Crystal record: HfNbC (R3m)

This crystal was derived from TiNbC (R3m; itself made from Ti2C by substitution) by replacing Ti by Hf.

Structure relaxed by r2SCAN in our DFT code. Relaxed separately: PBEsol (our DFT code).

Computing times, on virtual CPUs of a shared Intel Xeon (Granite Rapids) server
Method | k-points | One run
r2SCAN (our DFT code) | 15×15×15 | 2.5 min on 1 CPU
r2SCAN (VASP) | 15×15×15 | not given
PBEsol (our DFT code) | 15×15×15 | 1.8 min on 1 CPU
r2SCAN+SOC (our DFT code) | 15×15×15 | 8.4 min on 1 CPU
One run is the wall time to compute the 3-atom cell from scratch, at fixed geometry with those k-points, plus any analysis of its bands, orbitals and charges, which differs between methods.

The formation energy's elemental references include diamond-cubic C. The plasma energy is the unscreened one, from the bands' slopes on the Fermi surface, which was sampled on a fine grid of its own, and not on the k-mesh. It is not the plasmon's energy, which is shifted by transitions between bands. Among metals that have been measured, Drude fits to optical data mostly come within 10% of such values for simple and noble metals. They are up to about 40% lower for transition metals and their compounds, and lower still for strongly correlated ones. The mean over directions is a root mean square. Spin-orbit coupling can matter with Hf: in tests on metals with 5d elements, it lowered the plasma energy by 5% typically and 17% at most. The product ρλ of resistivity and mean free path follows from the Fermi surface alone, which was sampled on a fine grid of its own, and not on the k-mesh. It assumes one mean free path λ for all electrons, and gives neither ρ nor λ by itself. The smaller it is, the less resistivity a thin film's or wire's surfaces add. As a guide to real films it is rough: among metals that have been measured, fits to resistivity against thickness match it for some, and are larger for most, at times tenfold. The mean over directions is a harmonic one. Spin-orbit coupling can matter with Hf: in tests on W and Pt, it raised ρλ by 10 to 25%.

The crystal is trigonal (R3m). Its primitive cell in fractional coordinates:
a, b, c = 3.213, 3.213, 5.424 Å; α, β, γ = 90°, 107.23°, 120°
C 0.9938 0.4969 0.4906
Hf 0.4968 0.2484 0.7452
Nb 0.5095 0.7547 0.2642

Method | Formation energy (eV/atom) | Volume per atom (Å³) | Drude plasma energy (mean over directions), in eV | Resistivity times mean free path, ρλ (mean over directions), in 10⁻¹⁶ Ω m²
r2SCAN | −0.649 | 15.19 | 4.62 | 10.7
PBEsol | −0.594 | 14.84 | 4.56 | 10.7

It has no band gap in r2SCAN, and the states at the Fermi level are mainly Nb d and Hf d.

At 0 K, PBEsol finds an imaginary vibration in a supercell of 81 atoms, which may only come from too few k-points.